Relaxed structures: ScInN2

Shear strain was applied to ScInN2 between [001] and [110]. The strain is the decrease of the right angle between them, in hundredths of a radian. Indices refer to the conventional cell of the ordered crystal (P4/mmm). On the cubic axes of the simpler crystal in which Sc and In aren't told apart, [001] is of the type <100> and [110] is of the type <100>. Only the atoms relaxed in the strained cells.

ScInN2 (P4/mmm), +1.2% shear strain between [001] and [110], relaxed in PBEsol (Quantum ESPRESSO):
{"group": "C2/m", "cell": {"a": 4.545, "b": 4.545, "c": 4.6, "beta": 90.69}, "sites": [["In", "2a", 0, 0, 0], ["N", "2b", 0, 0.5, 0], ["N", "2c", 0, 0, 0.5], ["Sc", "2d", 0, 0.5, 0.5]]}

ScInN2 (P4/mmm), +1.2% shear strain between [001] and [110], relaxed in PBE (GPAW):
{"group": "C2/m", "cell": {"a": 4.592, "b": 4.592, "c": 4.646, "beta": 90.69}, "sites": [["In", "2a", 0, 0, 0], ["N", "2b", 0, 0.5, 0], ["N", "2c", 0, 0, 0.5], ["Sc", "2d", 0, 0.5, 0.5]]}

ScInN2 (P4/mmm), +1.2% shear strain between [001] and [110], relaxed in r2SCAN (VASP):
{"group": "C2/m", "cell": {"a": 4.58, "b": 4.58, "c": 4.623, "beta": 90.69}, "sites": [["In", "2a", 0, 0, 0], ["N", "2b", 0, 0.5, 0], ["N", "2c", 0, 0, 0.5], ["Sc", "2d", 0, 0.5, 0.5]]}

ScInN2 (P4/mmm), +2.4% shear strain between [001] and [110], relaxed in PBEsol (Quantum ESPRESSO):
{"group": "C2/m", "cell": {"a": 4.545, "b": 4.545, "c": 4.601, "beta": 91.38}, "sites": [["In", "2a", 0, 0, 0], ["N", "2b", 0, 0.5, 0], ["N", "2c", 0, 0, 0.5], ["Sc", "2d", 0, 0.5, 0.5]]}

ScInN2 (P4/mmm), +2.4% shear strain between [001] and [110], relaxed in PBE (GPAW):
{"group": "C2/m", "cell": {"a": 4.592, "b": 4.592, "c": 4.646, "beta": 91.38}, "sites": [["In", "2a", 0, 0, 0], ["N", "2b", 0, 0.5, 0], ["N", "2c", 0, 0, 0.5], ["Sc", "2d", 0, 0.5, 0.5]]}

ScInN2 (P4/mmm), +2.4% shear strain between [001] and [110], relaxed in r2SCAN (VASP):
{"group": "C2/m", "cell": {"a": 4.58, "b": 4.58, "c": 4.623, "beta": 91.38}, "sites": [["In", "2a", 0, 0, 0], ["N", "2b", 0, 0.5, 0], ["N", "2c", 0, 0, 0.5], ["Sc", "2d", 0, 0.5, 0.5]]}

ScInN2 (P4/mmm), +3.6% shear strain between [001] and [110], relaxed in PBEsol (Quantum ESPRESSO):
{"group": "C2/m", "cell": {"a": 4.545, "b": 4.545, "c": 4.601, "beta": 92.06}, "sites": [["In", "2a", 0, 0, 0], ["N", "2b", 0, 0.5, 0], ["N", "2c", 0, 0, 0.5], ["Sc", "2d", 0, 0.5, 0.5]]}
